Computed properties of HfPd2Ga (Fm-3m)

This crystal was modelled from HfPd2Al (Fm-3m) by replacing Al by Ga.

VASP relaxed the cell in PBEsol, with PBE PAW potentials (Ga_d, Pd, Hf_pv), a 520 eV cutoff, Gaussian smearing of 0.1 eV. A copy was also relaxed with the machine-learned potential PET-OMAD-S and LDA (Quantum ESPRESSO).

Computing times, on virtual CPUs of a shared Intel Xeon server
Method | k-points | One run
PBEsol (VASP) | 10×10×10 | not given
LDA (Quantum ESPRESSO) | 10×10×10 | 2.9 min on 1 CPU
r2SCAN (GPAW) | 10×10×10 | not given
PET-OMAD-S | n/a | under 1 s on 1 CPU
One run is the wall time to compute the 4-atom cell from scratch, at fixed geometry with those k-points, plus any analysis of its bands, orbitals and charges, which differs between methods.

PBEsol: This metal's shear constants change too much with the k-mesh or smearing to give. The Fermi velocity is from interpolated bands, which at times puts it 10 to 20% too low. The density of states is a broadened average over interpolated bands, and can be 20% or more from the value at the Fermi level itself. The k-mesh alone can make changes of about 3% in the density of states, so its trend here is hardly resolved.

data_HfPd2Ga
_symmetry_space_group_name_H-M 'Fm-3m'
_symmetry_Int_Tables_number 225
_cell_length_a 6.335
_cell_length_b 6.335
_cell_length_c 6.335
_cell_angle_alpha 90
_cell_angle_beta 90
_cell_angle_gamma 90
loop_
_atom_site_label
_atom_site_fract_x
_atom_site_fract_y
_atom_site_fract_z
Ga1 0 0 0
Pd1 0.25 0.25 0.25
Hf1 0 0 0.5

Formation energy (eV/atom): PBEsol gives −0.759, PET-OMAD-S gives −0.754, LDA gives −0.775
Volume per atom (Å³): PBEsol gives 15.89, PET-OMAD-S gives 15.93, LDA gives 15.50
Bulk modulus (GPa): PBEsol gives 175, PET-OMAD-S gives 158, LDA gives 189
Density of states at E_F (states/eV per atom): PBEsol gives 0.57, LDA gives 0.56
Highest phonon at Γ (cm⁻¹): PBEsol gives 152, PET-OMAD-S gives 149, LDA gives 155
Mean Fermi velocity (10⁵ m/s): PBEsol gives 4.5, LDA gives 4.5

It has no band gap in PBEsol, and the states at the Fermi level are mainly Pd d and Hf d.

At 0 K, PBEsol finds no imaginary vibration at the zone centre.